Relaxed structures: CrGaAl2

In CrGaAl2, one Cr atom in 8 was replaced by Co, Sb or W. All runs used one cell of 32 atoms, in which the atoms and the lattice relaxed.

Co substituting for Cr in CrGaAl2 (I4/mmm), 1 in 8, spin-polarized, relaxed in r2SCAN:
{"group": "I4/mmm", "cell": {"a": 7.586, "c": 16.1}, "sites": [["Al", "16n", 0, 0.25, 0.1238], ["Al", "16n", 0, 0.2505, 0.3752], ["Co", "2a", 0, 0, 0], ["Cr", "2b", 0, 0, 0.5], ["Cr", "4c", 0, 0.5, 0], ["Cr", "8f", 0.25, 0.25, 0.25], ["Ga", "4d", 0, 0.5, 0.25], ["Ga", "4e", 0, 0, 0.2504], ["Ga", "8h", 0.2491, 0.2491, 0]]}

Co substituting for Cr in CrGaAl2 (I4/mmm), 1 in 8, spin-polarized, relaxed in PBEsol:
{"group": "I4/mmm", "cell": {"a": 7.488, "c": 15.97}, "sites": [["Al", "16n", 0, 0.2499, 0.3752], ["Al", "16n", 0, 0.251, 0.1248], ["Co", "2a", 0, 0, 0], ["Cr", "2b", 0, 0, 0.5], ["Cr", "4c", 0, 0.5, 0], ["Cr", "8f", 0.25, 0.25, 0.25], ["Ga", "4d", 0, 0.5, 0.25], ["Ga", "4e", 0, 0, 0.2498], ["Ga", "8h", 0.2492, 0.2492, 0]]}

Co substituting for Cr in CrGaAl2 (I4/mmm), 1 in 8, spin-polarized, relaxed in HSE06:
{"group": "I4/mmm", "cell": {"a": 7.715, "c": 16.29}, "sites": [["Al", "16n", 0, 0.2494, 0.1226], ["Al", "16n", 0, 0.2507, 0.3752], ["Co", "2a", 0, 0, 0], ["Cr", "2b", 0, 0, 0.5], ["Cr", "4c", 0, 0.5, 0], ["Cr", "8f", 0.25, 0.25, 0.25], ["Ga", "4d", 0, 0.5, 0.25], ["Ga", "4e", 0, 0, 0.2502], ["Ga", "8h", 0.2483, 0.2483, 0.5]]}

Sb substituting for Cr in CrGaAl2 (I4/mmm), 1 in 8, spin-polarized, relaxed in r2SCAN:
{"group": "I4/mmm", "cell": {"a": 7.767, "c": 16.283}, "sites": [["Al", "16n", 0, 0.2451, 0.373], ["Al", "16n", 0, 0.2642, 0.1287], ["Cr", "2b", 0, 0, 0.5], ["Cr", "4c", 0, 0.5, 0], ["Cr", "8f", 0.25, 0.25, 0.25], ["Ga", "4d", 0, 0.5, 0.25], ["Ga", "4e", 0, 0, 0.2455], ["Ga", "8h", 0.2376, 0.2376, 0.5], ["Sb", "2a", 0, 0, 0]]}

Sb substituting for Cr in CrGaAl2 (I4/mmm), 1 in 8, spin-polarized, relaxed in PBEsol:
{"group": "I4/mmm", "cell": {"a": 7.652, "c": 16.144}, "sites": [["Al", "16n", 0, 0.2448, 0.3727], ["Al", "16n", 0, 0.2648, 0.1295], ["Cr", "2b", 0, 0, 0.5], ["Cr", "4c", 0, 0.5, 0], ["Cr", "8f", 0.25, 0.25, 0.25], ["Ga", "4d", 0, 0.5, 0.25], ["Ga", "4e", 0, 0, 0.245], ["Ga", "8h", 0.2367, 0.2367, 0.5], ["Sb", "2a", 0, 0, 0]]}

Sb substituting for Cr in CrGaAl2 (I4/mmm), 1 in 8, spin-polarized, relaxed in HSE06:
{"group": "I4/mmm", "cell": {"a": 7.891, "c": 16.465}, "sites": [["Al", "16n", 0, 0.2454, 0.3726], ["Al", "16n", 0, 0.2638, 0.1288], ["Cr", "2b", 0, 0, 0.5], ["Cr", "4c", 0, 0.5, 0], ["Cr", "8f", 0.25, 0.25, 0.25], ["Ga", "4d", 0, 0.5, 0.25], ["Ga", "4e", 0, 0, 0.2458], ["Ga", "8h", 0.2391, 0.2391, 0.5], ["Sb", "2a", 0, 0, 0]]}

W substituting for Cr in CrGaAl2 (I4/mmm), 1 in 8, spin-polarized, relaxed in r2SCAN:
{"group": "I4/mmm", "cell": {"a": 7.583, "c": 16.331}, "sites": [["Al", "16n", 0, 0.2489, 0.1255], ["Al", "16n", 0, 0.2508, 0.3743], ["Cr", "2b", 0, 0, 0.5], ["Cr", "4c", 0, 0.5, 0], ["Cr", "8f", 0.25, 0.25, 0.25], ["Ga", "4d", 0, 0.5, 0.25], ["Ga", "4e", 0, 0, 0.2517], ["Ga", "8h", 0.2476, 0.2476, 0.5], ["W", "2a", 0, 0, 0]]}

W substituting for Cr in CrGaAl2 (I4/mmm), 1 in 8, spin-polarized, relaxed in PBEsol:
{"group": "I4/mmm", "cell": {"a": 7.479, "c": 16.175}, "sites": [["Al", "16n", 0, 0.2498, 0.3743], ["Al", "16n", 0, 0.2506, 0.1268], ["Cr", "2b", 0, 0, 0.5], ["Cr", "4c", 0, 0.5, 0], ["Cr", "8f", 0.25, 0.25, 0.25], ["Ga", "4d", 0, 0.5, 0.25], ["Ga", "4e", 0, 0, 0.251], ["Ga", "8h", 0.2456, 0.2456, 0.5], ["W", "2a", 0, 0, 0]]}

W substituting for Cr in CrGaAl2 (I4/mmm), 1 in 8, spin-polarized, relaxed in HSE06:
{"group": "I4/mmm", "cell": {"a": 7.696, "c": 16.492}, "sites": [["Al", "16n", 0, 0.247, 0.1248], ["Al", "16n", 0, 0.2524, 0.3747], ["Cr", "2b", 0, 0, 0.5], ["Cr", "4c", 0, 0.5, 0], ["Cr", "8f", 0.25, 0.25, 0.25], ["Ga", "4d", 0, 0.5, 0.25], ["Ga", "4e", 0, 0, 0.2532], ["Ga", "8h", 0.2494, 0.2494, 0.5], ["W", "2a", 0, 0, 0]]}
